Relaxed structures: Ta5Ru3

In Ta5Ru3, every Ta atom was replaced by Nb, Mo or W. Each began in the structure of Ta5Ru3, and the atoms and the lattice relaxed within its symmetry.

Ta5Ru3 (P4/mmm), relaxed in LDA (VASP):
{"group": "P4/mmm", "cell": {"a": 3.145, "c": 12.762}, "sites": [["Ru", "1b", 0, 0, 0.5], ["Ru", "2h", 0.5, 0.5, 0.1226], ["Ta", "1a", 0, 0, 0], ["Ta", "2g", 0, 0, 0.2437], ["Ta", "2h", 0.5, 0.5, 0.3774]]}

Mo5Ru3 (P4/mmm), unstable to distortion according to a learned potential, relaxed in PBEsol (our DFT code):
{"group": "P4/mmm", "cell": {"a": 3.124, "c": 12.116}, "sites": [["Mo", "1a", 0, 0, 0], ["Mo", "2g", 0, 0, 0.2525], ["Mo", "2h", 0.5, 0.5, 0.3686], ["Ru", "1b", 0, 0, 0.5], ["Ru", "2h", 0.5, 0.5, 0.1206]]}

W5Ru3 (P4/mmm), unstable to distortion according to a learned potential, relaxed in PBEsol (our DFT code):
{"group": "P4/mmm", "cell": {"a": 3.147, "c": 12.15}, "sites": [["Ru", "1b", 0, 0, 0.5], ["Ru", "2h", 0.5, 0.5, 0.1193], ["W", "1a", 0, 0, 0], ["W", "2g", 0, 0, 0.2501], ["W", "2h", 0.5, 0.5, 0.3697]]}

W5Ru3 (P4/mmm), unstable to distortion according to a learned potential, relaxed in LDA (VASP):
{"group": "P4/mmm", "cell": {"a": 3.132, "c": 12.035}, "sites": [["Ru", "1b", 0, 0, 0.5], ["Ru", "2h", 0.5, 0.5, 0.119], ["W", "1a", 0, 0, 0], ["W", "2g", 0, 0, 0.2502], ["W", "2h", 0.5, 0.5, 0.3694]]}

Mo5Ru3 (P4/mmm), held on the lattice of Ta5Ru3, relaxed in r2SCAN (our DFT code):
{"group": "P4/mmm", "cell": {"a": 3.169, "c": 12.975}, "sites": [["Mo", "1a", 0, 0, 0], ["Mo", "2g", 0, 0, 0.2575], ["Mo", "2h", 0.5, 0.5, 0.3683], ["Ru", "1b", 0, 0, 0.5], ["Ru", "2h", 0.5, 0.5, 0.1211]]}

Mo5Ru3 (P4/mmm), held on the lattice of Ta5Ru3, relaxed in PBEsol (our DFT code):
{"group": "P4/mmm", "cell": {"a": 3.161, "c": 12.844}, "sites": [["Mo", "1a", 0, 0, 0], ["Mo", "2g", 0, 0, 0.2572], ["Mo", "2h", 0.5, 0.5, 0.369], ["Ru", "1b", 0, 0, 0.5], ["Ru", "2h", 0.5, 0.5, 0.1257]]}
